Relaxed structures: Ba2CaSeO6

Films of Ba2CaSeO6 with (110) faces were cut to different thicknesses. Each has the bulk's composition, and bare surfaces. Indices refer to the conventional cell of the ordered crystal (Fm-3m). The in-plane lattice was held at the bulk's, and all atoms relaxed.

Ba2CaSeO6 (Fm-3m), relaxed in HSE06:
{"group": "Fm-3m", "cell": {"a": 8.183}, "sites": [["Ba", "8c", 0.25, 0.25, 0.25], ["Ca", "4a", 0, 0, 0], ["O", "24e", 0, 0, 0.2798], ["Se", "4b", 0, 0, 0.5]]}

The (110) surface of Ba2CaSeO6 (Fm-3m), 5.8 Å film, relaxed in HSE06:
20
Lattice="5.7866 0 0 0 8.1835 0 0 0 18.4569" pbc="T T F"
O 1.57 0 6.777
O 4.216 0 6.777
Ba 0 1.831 7.831
Ca 2.893 4.092 7.794
Ba 0 6.353 7.831
Se 2.893 0 7.86
O 2.893 1.846 7.952
O 2.893 6.337 7.952
O 1.251 4.092 9.157
O 4.536 4.092 9.157
O 1.643 0 9.299
O 4.144 0 9.299
O 0 2.246 10.505
O 0 5.938 10.505
Ba 2.893 2.261 10.626
Se 0 4.092 10.597
Ba 2.893 5.923 10.626
Ca 0 0 10.663
O 1.323 4.092 11.68
O 4.464 4.092 11.68

The (110) surface of Ba2CaSeO6 (Fm-3m), 5.8 Å film, relaxed in PBEsol:
20
Lattice="5.768 0 0 0 8.1571 0 0 0 18.4569" pbc="T T F"
O 1.541 0 6.754
O 4.227 0 6.754
Se 2.884 0 7.829
Ca 2.884 4.079 7.766
Ba 0 1.828 7.867
O 2.884 1.864 7.936
Ba 0 6.329 7.867
O 2.884 6.293 7.936
O 1.266 4.079 9.148
O 4.502 4.079 9.148
O 1.618 0 9.309
O 4.15 0 9.309
O 0 2.215 10.521
O 0 5.943 10.521
Ba 2.884 2.251 10.59
Se 0 4.079 10.628
Ba 2.884 5.906 10.59
Ca 0 0 10.691
O 1.343 4.079 11.703
O 4.425 4.079 11.703

The (110) surface of Ba2CaSeO6 (Fm-3m), 5.8 Å film, relaxed in r2SCAN:
20
Lattice="5.8008 0 0 0 8.2036 0 0 0 18.4569" pbc="T T F"
O 1.568 0 6.749
O 4.233 0 6.749
Se 2.9 0 7.826
Ba 0 1.844 7.839
Ca 2.9 4.102 7.778
Ba 0 6.36 7.839
O 2.9 1.862 7.931
O 2.9 6.341 7.931
O 1.266 4.102 9.158
O 4.534 4.102 9.158
O 1.634 0 9.298
O 4.167 0 9.298
O 0 2.24 10.526
O 0 5.964 10.526
Ba 2.9 2.258 10.618
Se 0 4.102 10.63
Ba 2.9 5.946 10.618
Ca 0 0 10.679
O 1.332 4.102 11.708
O 4.469 4.102 11.708

The (110) surface of Ba2CaSeO6 (Fm-3m), 8.7 Å film, relaxed in HSE06:
30
Lattice="5.7866 0 0 0 8.1835 0 0 0 21.3409" pbc="T T F"
O 1.57 0 6.608
O 4.216 0 6.608
Se 2.893 0 7.701
Ba 0 1.787 7.729
Ba 0 6.397 7.729
O 2.893 1.865 7.819
O 2.893 6.319 7.819
Ca 2.893 4.092 7.991
O 1.615 0 9.095
O 4.171 0 9.095
O 1.258 4.092 9.379
O 4.529 4.092 9.379
Ca 0 0 10.67
Ba 2.893 1.953 10.67
O 0 2.3 10.67
Se 0 4.092 10.67
O 0 5.883 10.67
Ba 2.893 6.23 10.67
O 1.258 4.092 11.962
O 4.529 4.092 11.962
O 1.615 0 12.246
O 4.171 0 12.246
Ca 2.893 4.092 13.35
O 2.893 1.865 13.522
O 2.893 6.319 13.522
Se 2.893 0 13.64
Ba 0 1.787 13.612
Ba 0 6.397 13.612
O 1.57 0 14.733
O 4.216 0 14.733

The (110) surface of Ba2CaSeO6 (Fm-3m), 8.7 Å film, relaxed in PBEsol:
30
Lattice="5.768 0 0 0 8.1571 0 0 0 21.3409" pbc="T T F"
O 1.541 0 6.599
O 4.227 0 6.599
Se 2.884 0 7.687
Ba 0 1.787 7.768
O 2.884 1.882 7.822
O 2.884 6.275 7.822
Ba 0 6.37 7.768
Ca 2.884 4.079 7.974
O 1.595 0 9.114
O 4.173 0 9.114
O 1.268 4.079 9.366
O 4.5 4.079 9.366
Ca 0 0 10.67
Ba 2.884 1.948 10.67
O 0 2.269 10.67
Se 0 4.079 10.67
O 0 5.888 10.67
Ba 2.884 6.209 10.67
O 1.268 4.079 11.974
O 4.5 4.079 11.974
O 1.595 0 12.227
O 4.173 0 12.227
Ca 2.884 4.079 13.367
O 2.884 1.882 13.519
O 2.884 6.275 13.519
Ba 0 1.787 13.573
Ba 0 6.37 13.573
Se 2.884 0 13.654
O 1.541 0 14.742
O 4.227 0 14.742

The (110) surface of Ba2CaSeO6 (Fm-3m), 8.7 Å film, relaxed in r2SCAN:
30
Lattice="5.8008 0 0 0 8.2036 0 0 0 21.3409" pbc="T T F"
O 1.569 0 6.587
O 4.232 0 6.587
Se 2.9 0 7.677
Ba 0 1.803 7.736
Ba 0 6.4 7.736
O 2.9 1.883 7.807
O 2.9 6.32 7.807
Ca 2.9 4.102 7.971
O 1.609 0 9.098
O 4.191 0 9.098
O 1.267 4.102 9.369
O 4.534 4.102 9.369
Ca 0 0 10.67
Ba 2.9 1.96 10.67
O 0 2.297 10.67
Se 0 4.102 10.67
O 0 5.907 10.67
Ba 2.9 6.244 10.67
O 1.267 4.102 11.972
O 4.534 4.102 11.972
O 1.609 0 12.243
O 4.191 0 12.243
Ca 2.9 4.102 13.37
O 2.9 1.883 13.533
O 2.9 6.32 13.533
Ba 0 1.803 13.605
Ba 0 6.4 13.605
Se 2.9 0 13.664
O 1.569 0 14.754
O 4.232 0 14.754

The (110) surface of Ba2CaSeO6 (Fm-3m), 11.5 Å film, relaxed in HSE06:
40
Lattice="5.7866 0 0 0 8.1835 0 0 0 24.2249" pbc="T T F"
O 1.573 0 6.658
O 4.214 0 6.658
Se 2.893 0 7.749
Ba 0 1.786 7.775
Ba 0 6.397 7.775
O 2.893 1.858 7.864
Ca 2.893 4.092 7.916
O 2.893 6.325 7.864
O 1.616 0 9.159
O 4.17 0 9.159
O 1.25 4.092 9.287
O 4.537 4.092 9.287
Ba 2.893 1.993 10.647
O 0 2.294 10.594
Se 0 4.092 10.591
O 0 5.889 10.594
Ba 2.893 6.19 10.647
Ca 0 0 10.759
O 1.28 4.092 11.848
O 4.506 4.092 11.848
O 1.613 0 12.377
O 4.174 0 12.377
Ca 2.893 4.092 13.466
Se 2.893 0 13.634
O 2.893 1.798 13.631
Ba 0 2.098 13.578
Ba 0 6.085 13.578
O 2.893 6.386 13.631
O 1.643 0 14.938
O 4.143 0 14.938
O 1.277 4.092 15.066
O 4.51 4.092 15.066
Ca 0 0 16.309
O 0 2.233 16.361
Ba 2.893 2.306 16.45
Ba 2.893 5.878 16.45
O 0 5.95 16.361
Se 0 4.092 16.476
O 1.32 4.092 17.567
O 4.466 4.092 17.567

The (110) surface of Ba2CaSeO6 (Fm-3m), 11.5 Å film, relaxed in PBEsol:
40
Lattice="5.768 0 0 0 8.1571 0 0 0 24.2249" pbc="T T F"
O 1.545 0 6.651
O 4.223 0 6.651
Se 2.884 0 7.739
Ba 0 1.785 7.812
Ba 0 6.372 7.812
O 2.884 1.875 7.87
Ca 2.884 4.079 7.902
O 2.884 6.282 7.87
O 1.594 0 9.181
O 4.174 0 9.181
O 1.262 4.079 9.279
O 4.506 4.079 9.279
Ba 2.884 1.989 10.645
O 0 2.263 10.6
Se 0 4.079 10.598
O 0 5.894 10.6
Ba 2.884 6.169 10.645
Ca 0 0 10.767
O 1.292 4.079 11.865
O 4.476 4.079 11.865
O 1.592 0 12.36
O 4.176 0 12.36
Ca 2.884 4.079 13.458
Se 2.884 0 13.627
O 2.884 1.815 13.624
Ba 0 2.09 13.58
Ba 0 6.067 13.58
O 2.884 6.342 13.624
O 1.622 0 14.946
O 4.146 0 14.946
O 1.29 4.079 15.044
O 4.478 4.079 15.044
Ca 0 0 16.323
O 0 2.204 16.355
Ba 2.884 2.293 16.413
Ba 2.884 5.864 16.413
O 0 5.954 16.355
Se 0 4.079 16.486
O 1.339 4.079 17.574
O 4.429 4.079 17.574

The (110) surface of Ba2CaSeO6 (Fm-3m), 11.5 Å film, relaxed in r2SCAN:
40
Lattice="5.8008 0 0 0 8.2036 0 0 0 24.2249" pbc="T T F"
O 1.572 0 6.63
O 4.229 0 6.63
Se 2.9 0 7.719
Ba 0 1.801 7.773
O 2.9 1.876 7.845
O 2.9 6.328 7.845
Ba 0 6.402 7.773
Ca 2.9 4.102 7.895
O 1.609 0 9.156
O 4.192 0 9.156
O 1.26 4.102 9.276
O 4.54 4.102 9.276
Ba 2.9 2 10.643
O 0 2.29 10.594
Se 0 4.102 10.593
O 0 5.914 10.594
Ba 2.9 6.204 10.643
Ca 0 0 10.753
O 1.29 4.102 11.858
O 4.511 4.102 11.858
O 1.61 0 12.367
O 4.19 0 12.367
Ca 2.9 4.102 13.472
Se 2.9 0 13.632
O 2.9 1.812 13.631
Ba 0 2.102 13.582
Ba 0 6.101 13.582
O 2.9 6.392 13.631
O 1.64 0 14.949
O 4.161 0 14.949
O 1.292 4.102 15.069
O 4.509 4.102 15.069
Ca 0 0 16.33
O 0 2.226 16.38
O 0 5.978 16.38
Ba 2.9 2.301 16.452
Se 0 4.102 16.506
Ba 2.9 5.903 16.452
O 1.328 4.102 17.595
O 4.472 4.102 17.595
